Computed properties of AuCu9Sn2 (P3m1)

This crystal was modelled from AuCu9In2 (P3m1; itself made from Cu by substitution) by replacing In by Sn.

Structure relaxed by PBE in the program GPAW. Relaxed separately: the machine-learned potential SevenNet-l3i5.

Computing times, on virtual CPUs of a shared server
Method | k-points | One run
PBE (GPAW) | 12×12×1 | 86 s on 8 CPUs
SevenNet-l3i5 | n/a | under 1 s on 1 CPU
One run is the wall time to compute the 12-atom cell from scratch, at fixed geometry with those k-points, plus any analysis of its bands, orbitals and charges, which differs between methods.

A machine-learned potential finds that this structure, once disturbed, distorts and gains at least 161 meV per atom. The density of states is a broadened average over interpolated bands, and can be 20% or more from the value at the Fermi level itself. The orbitals' densities at the program's own Fermi level add up to more than the PBE density of states. Two such values in three are over 10% too low, and some by half.

{"space_group": "P3m1 (No. 156)", "abc_angstrom": [2.932, 2.932, 24.618], "angles": [90, 90, 120], "sites": [["Cu", "1a", 0, 0, 0.0106], ["Cu", "1b", 0.3333, 0.6667, 0.087], ["Cu", "1a", 0, 0, 0.1632], ["Cu", "1c", 0.6667, 0.3333, 0.2394], ["Cu", "1a", 0, 0, 0.3159], ["Cu", "1a", 0, 0, 0.5023], ["Cu", "1c", 0.6667, 0.3333, 0.5787], ["Cu", "1b", 0.3333, 0.6667, 0.7515], ["Cu", "1c", 0.6667, 0.3333, 0.9345], ["Sn", "1b", 0.3333, 0.6667, 0.4089], ["Sn", "1a", 0, 0, 0.8426], ["Au", "1a", 0, 0, 0.6655]]}

Property | Method and value
Formation energy (eV/atom) | PBE gives 0.231, SevenNet-l3i5 gives 0.223
Volume per atom (Å³) | PBE gives 15.28, SevenNet-l3i5 gives 14.95
Bulk modulus (GPa) | SevenNet-l3i5 gives 87
Density of states within 0.4 eV of E_F (states/eV per atom) | PBE gives 0.33

It has no band gap in PBE.

At 0 K, SevenNet-l3i5 finds it unstable, with imaginary vibration in a supercell of 48 atoms (down to 51i cm⁻¹). In PBE it is unstable against its elements.